Relaxed structures: GeSi5N8

One point defect at a time was put into GeSi5N8: N vacancy (site 1 of 8); N vacancy (site 8 of 8); N interstitial. The perfect cell has 28 atoms. Its lattice was held, and the atoms relaxed.

A neutral N vacancy (site 1 of 8) in GeSi5N8 (Pm), 28-atom cell, spin-polarized, relaxed in PBE (VASP):
27
Lattice="0 -5.9099 0 7.7414 0 -0.021 3.8525 2.9549 6.6876" pbc="T T T"
N 5.295 -2.955 0.251
N 5.316 0 0.295
Si 5.296 -4.412 1.19
Si 5.296 -1.498 1.19
Si 2.312 -4.424 1.557
Si 2.312 -1.486 1.557
N 1.459 0 1.879
N 1.437 -2.955 2.002
N 6.759 -4.432 2.189
N 6.759 -1.478 2.189
N 3.905 -4.438 2.257
N 3.905 -1.471 2.257
Si 7.622 0 2.569
Si 7.565 -2.955 2.686
Si 4.056 -1.458 3.994
Si 4.056 1.458 3.994
N 7.648 -2.955 4.437
N 4.825 -2.955 4.537
N 4.948 0 4.499
N 10.175 -1.423 4.594
N 10.175 1.423 4.594
Ge 8.96 0 4.939
Ge 9.379 -2.955 5.152
Si 6.273 -2.955 5.522
Si 6.32 0 5.596
N 6.297 -1.491 6.494
N 6.297 1.491 6.494

A neutral N vacancy (site 8 of 8) in GeSi5N8 (Pm), 28-atom cell, relaxed in PBE (VASP):
27
Lattice="0 -5.9099 0 7.7414 0 -0.021 3.8525 2.9549 6.6876" pbc="T T T"
N 5.252 -2.955 0.246
Si 5.264 -4.422 1.174
Si 5.264 -1.488 1.174
Si 2.235 -4.433 1.525
Si 2.235 -1.477 1.525
N 1.393 -2.955 1.977
N 1.389 0 1.993
N 3.854 -4.443 2.207
N 6.713 -4.435 2.164
N 3.854 -1.467 2.207
N 6.713 -1.475 2.164
Si 7.542 -2.955 2.7
Si 7.512 0 2.68
Si 4.098 -1.479 3.949
Si 4.098 1.479 3.949
N 4.915 -2.955 4.421
N 7.682 -2.955 4.442
N 4.916 0 4.435
N 7.668 0 4.405
N 10.284 -1.507 4.666
N 10.284 1.507 4.666
Ge 9.374 0 5.11
Ge 9.34 -2.955 5.388
Si 6.298 -2.955 5.483
Si 6.312 0 5.492
N 6.279 -1.483 6.461
N 6.279 1.483 6.461

A neutral N interstitial in GeSi5N8 (Pm), 28-atom cell, spin-polarized, relaxed in PBE (VASP):
29
Lattice="0 -5.9099 0 7.7414 0 -0.021 3.8525 2.9549 6.6876" pbc="T T T"
N 5.305 -2.968 0.209
N 5.312 -0.023 0.293
Si 5.314 -4.418 1.162
Si 5.188 -1.534 1.182
Si 2.422 -4.22 1.533
Si 2.197 -1.455 1.51
N 8.445 -0.438 1.698
N 1.39 -2.937 2.02
N 1.872 0.187 2.03
N 6.666 -4.429 2.236
N 3.98 -4.326 2.238
N 3.817 -1.552 2.211
N 6.443 -1.623 2.37
Si 7.506 -2.982 2.72
Si 7.153 -0.086 2.783
Si 4.156 -1.485 3.906
Si 4.175 1.514 3.956
N 7.711 -2.947 4.447
N 4.974 0.013 4.395
N 7.675 0.014 4.413
N 4.929 -2.931 4.53
N 10.332 -1.469 4.638
N 10.342 1.487 4.639
Ge 9.415 -2.95 5.142
Ge 9.393 0.009 5.069
Si 6.348 -2.913 5.535
Si 6.333 0.042 5.51
N 6.333 -1.409 6.476
N 6.317 1.503 6.463
